Ag5HF4 (R-3m)

Ag5HF4 was derived from Li5HF4 (R-3m) by replacing Li by Ag.

Method
VASP relaxed the cell in r2SCAN, with PBE PAW potentials (H, F, Ag), a 520 eV cutoff, Gaussian smearing of 0.1 eV. A copy was also relaxed with PBEsol (VASP) and the machine-learned potential PET-MAD-S 1.6.

Computing times, on virtual CPUs of a shared Intel Xeon server
Method | k-points | One run
r2SCAN (VASP) | 11×11×11 | 3 min on 16 CPUs
PBEsol (VASP) | 11×11×11 | 2.2 min on 6 CPUs
HSE06 (VASP) | 6×6×6 | 1.7 h on 16 CPUs
PET-MAD-S 1.6 | n/a | under 1 s on 1 CPU
One run is the wall time to compute the 10-atom cell from scratch, at fixed geometry with those k-points, plus any analysis of its bands, orbitals and charges, which differs between methods.

The cell's proportions changed by 26% as it relaxed. A machine-learned potential finds that this structure, once disturbed, distorts and gains at least 9 meV per atom. The density of states is a broadened average over interpolated bands, and can be 20% or more from the value at the Fermi level itself.

Structure
data_Ag5HF4
_symmetry_space_group_name_H-M 'R-3m'
_symmetry_Int_Tables_number 166
_cell_length_a 3.168
_cell_length_b 3.168
_cell_length_c 46.416
_cell_angle_alpha 90
_cell_angle_beta 90
_cell_angle_gamma 120
loop_
_atom_site_label
_atom_site_fract_x
_atom_site_fract_y
_atom_site_fract_z
H1 0 0 0.5
Ag1 0 0 0
Ag2 0 0 0.1901
Ag3 0 0 0.4042
F1 0 0 0.1073
F2 0 0 0.2976

Properties
Formation energy (eV/atom): r2SCAN gives −0.901, PBEsol gives −0.699, PET-MAD-S 1.6 gives −0.911
Volume per atom (Å³): r2SCAN gives 13.45, PBEsol gives 12.91, PET-MAD-S 1.6 gives 13.42
Density of states at E_F (states/eV per atom): r2SCAN gives 0.06, PBEsol gives 0.08

It has no band gap in r2SCAN.

Stability
At 0 K, PET-MAD-S 1.6 finds it unstable, with imaginary vibration at the zone centre (down to 260i cm⁻¹).